Relaxed structures: NaMoO3F

Films of NaMoO3F with (010) faces were cut to different thicknesses. Each has the bulk's composition, and bare surfaces. Indices refer to the conventional cell of the ordered crystal (P21/m). The in-plane lattice was held at the bulk's, and all atoms relaxed.

NaMoO3F (P21/m), relaxed in r2SCAN (VASP):
{"group": "P2_1/m", "cell": {"a": 6.492, "b": 3.679, "c": 7.211, "beta": 111.18}, "sites": [["F", "2e", 0.1317, 0.75, 0.3955], ["Mo", "2e", 0.39, 0.75, 0.2796], ["Na", "2e", 0.0995, 0.75, 0.7003], ["O", "2e", 0.2023, 0.75, 0.0437], ["O", "2e", 0.3614, 0.25, 0.7558], ["O", "2e", 0.404, 0.25, 0.3682]]}

NaMoO3F (P21/m), relaxed in PBEsol (VASP):
{"group": "P2_1/m", "cell": {"a": 6.522, "b": 3.687, "c": 7.242, "beta": 110.5}, "sites": [["F", "2e", 0.136, 0.75, 0.3977], ["Mo", "2e", 0.394, 0.75, 0.2853], ["Na", "2e", 0.0987, 0.75, 0.706], ["O", "2e", 0.2097, 0.75, 0.051], ["O", "2e", 0.3583, 0.25, 0.751], ["O", "2e", 0.4075, 0.25, 0.3708]]}

The (010) surface of NaMoO3F (P21/m), 3.7 Å film, relaxed in r2SCAN (VASP):
12
Lattice="7.2039 -0.0131 0 -2.2836 6.0678 0 0 0 14.8437" pbc="T T F"
O 1.784 2.664 4.779
F 2.618 0.39 6.231
Mo 1.704 2.139 6.383
O 0.155 1.415 6.692
Na 5.126 0.944 6.936
O 1.485 3.723 7.375
O 3.435 2.331 7.469
Na -0.206 5.11 7.907
O 4.766 4.64 8.151
Mo 3.217 3.915 8.461
F 2.302 5.665 8.612
O 3.136 3.391 10.065

The (010) surface of NaMoO3F (P21/m), 3.7 Å film, relaxed in PBEsol (VASP):
12
Lattice="7.2422 0.0002 0 -2.2844 6.1085 0 0 0 14.8437" pbc="T T F"
O 1.774 2.705 4.79
F 2.59 0.42 6.224
Mo 1.711 2.174 6.395
O 0.153 1.471 6.719
Na 5.187 0.997 6.986
O 1.513 3.761 7.386
O 3.445 2.348 7.458
Na -0.229 5.112 7.857
O 4.805 4.637 8.125
Mo 3.246 3.935 8.449
F 2.368 5.688 8.619
O 3.183 3.404 10.054

The (010) surface of NaMoO3F (P21/m), 7.4 Å film, relaxed in r2SCAN (VASP):
24
Lattice="7.2039 -0.0131 0 -2.2836 6.0678 0 0 0 18.5311" pbc="T T F"
F 1.736 2.974 4.446
Mo 1.491 2.75 6.273
O 1.023 1.086 6.355
O 3.242 3.453 6.594
O 0.144 3.748 6.602
Na 6.277 0.687 7.611
Na 0.138 5.56 8.169
O 1.828 2.525 8.339
F 2.41 5.31 8.342
Mo 3.794 3.565 8.43
O 4.74 2.126 8.495
O 5.002 4.818 8.491
O -0.081 1.236 10.04
O 0.18 3.929 10.036
Mo 1.127 2.489 10.101
F 2.51 0.744 10.189
O 3.093 3.53 10.192
Na 4.782 0.494 10.362
Na -1.357 5.368 10.92
O 4.777 2.307 11.929
O 1.679 2.601 11.937
O 3.897 4.969 12.176
Mo 3.43 3.304 12.258
F 3.184 3.081 14.086

The (010) surface of NaMoO3F (P21/m), 7.4 Å film, relaxed in PBEsol (VASP):
24
Lattice="7.2422 0.0002 0 -2.2844 6.1085 0 0 0 18.5311" pbc="T T F"
F 1.801 2.933 4.462
Mo 1.518 2.769 6.288
O 1.034 1.107 6.4
O 3.262 3.503 6.597
O 0.17 3.785 6.557
Na 6.312 0.681 7.616
Na 0.15 5.574 8.162
O 1.842 2.599 8.332
Mo 3.803 3.588 8.426
F 2.448 5.336 8.374
O 4.745 2.14 8.464
O 5.024 4.832 8.512
O -0.066 1.277 10.019
Mo 1.155 2.521 10.106
O 0.212 3.969 10.067
F 2.51 0.773 10.157
O 3.116 3.51 10.199
Na 4.807 0.535 10.369
Na -1.354 5.427 10.915
O 1.696 2.606 11.935
O 4.788 2.324 11.974
O 3.924 5.002 12.131
Mo 3.44 3.34 12.244
F 3.157 3.175 14.069
